Monoclinic PbCd5Se6 from first principles

PbCd5Se6 was derived from PbSn5Te6 (C2/m) by replacing Te by Se, then replacing Sn by Cd.

r2SCAN: meta-GGA DFT (our DFT code), gave the structure
HSE06: hybrid DFT (our DFT code), relaxed for itself
PBEsol: plane-wave DFT (our DFT code), relaxed for itself

Computing times, on virtual CPUs of a shared AMD EPYC server
Method | k-points | One run
r2SCAN (our DFT code) | 4×4×4 | 92 s on 1 CPU
PBEsol (our DFT code) | 4×4×4 | 54 s on 1 CPU
r2SCAN+rVV10 (our DFT code) | 4×4×4 | 54 s on 1 CPU
SCAN+rVV10 (VASP) | 4×4×4 | not given
HSE03 (our DFT code) | 3×3×3 | 63 s on 2 CPUs
HSE06 (our DFT code) | 3×3×3 | 62 s on 2 CPUs
One run is the wall time to compute the 12-atom cell from scratch, at fixed geometry with those k-points, plus any analysis of its bands, orbitals and charges, which differs between methods. Semilocal runs correct the energies, forces and stresses of HSE03 (our DFT code) and HSE06 (our DFT code) for a coarse k-mesh, and a single run's time leaves them out.

Spin-orbit coupling is left out of the properties listed below, though the crystal holds Pb. The HSE06 k-mesh is coarse, which can put its gap about 0.1 eV off.

Property | r2SCAN | HSE06 | PBEsol
Band gap (eV) | 0.33 | 0.60 | 0.00
Formation energy (eV/atom) | −0.667 | −0.617 | −0.496
Volume per atom (Å³) | 23.97 | 23.98 | 23.19
Bulk modulus (GPa) | n/a | n/a | 67
Harmonic-mean electron mass (m_e) | 0.219 | 0.218 | n/a
Shear modulus (GPa) | n/a | n/a | 30

In r2SCAN the valence edge is mainly Se p; the conduction edge is mainly Cd s.

At 0 K, r2SCAN finds no imaginary vibration at the zone centre.

The crystal is monoclinic (C2/m). Its primitive cell in extended XYZ format, in Å:
12
Lattice="-1.1701 -6.1197 -3.328 -1.1701 6.1197 -3.328 7.0562 0 -0.0165" pbc="T T T"
Cd 2.358 0 -3.336
Cd -1.17 -2.065 -3.328
Cd -1.17 2.065 -3.328
Cd 2.358 -4.11 -3.336
Cd 2.358 4.11 -3.336
Se 4.595 0 -1.732
Se 0.121 0 -4.941
Se 3.534 -2.132 -4.92
Se 1.182 2.132 -1.753
Se 1.182 -2.132 -1.753
Se 3.534 2.132 -4.92
Pb 0 0 0

Cd has 6 Se at 2.75 to 2.93 Å; Pb has 6 Se at 3.00 Å.